Relaxed structures: SrWO4

A uniaxial stress strained SrWO4 along [001]. Positive strain is tensile. Indices refer to the conventional cell of the ordered crystal (I41/a). The atoms and the rest of the lattice relaxed, so that the only stress is the imposed one.

SrWO4 (I41/a), +1.2% uniaxial strain along [001], relaxed in PBEsol (VASP):
{"group": "I4_1/a", "origin": 2, "cell": {"a": 5.404, "c": 11.984}, "sites": [["O", "16f", 0.1435, 0.013, 0.2081], ["Sr", "4b", 0, 0.25, 0.625], ["W", "4a", 0, 0.25, 0.125]]}

SrWO4 (I41/a), +2.4% uniaxial strain along [001], relaxed in PBEsol (VASP):
{"group": "I4_1/a", "origin": 2, "cell": {"a": 5.389, "c": 12.126}, "sites": [["O", "16f", 0.1423, 0.0117, 0.2073], ["Sr", "4b", 0, 0.25, 0.625], ["W", "4a", 0, 0.25, 0.125]]}

SrWO4 (I41/a), +3.6% uniaxial strain along [001], relaxed in PBEsol (VASP):
{"group": "I4_1/a", "origin": 2, "cell": {"a": 5.375, "c": 12.268}, "sites": [["O", "16f", 0.1413, 0.0106, 0.2065], ["Sr", "4b", 0, 0.25, 0.625], ["W", "4a", 0, 0.25, 0.125]]}

SrWO4 (I41/a), +3.6% uniaxial strain along [001], other dimensions held, relaxed in PBEsol (VASP):
{"group": "I4_1/a", "origin": 2, "cell": {"a": 5.419, "c": 12.268}, "sites": [["O", "16f", 0.1397, 0.0115, 0.2063], ["Sr", "4b", 0, 0.25, 0.625], ["W", "4a", 0, 0.25, 0.125]]}
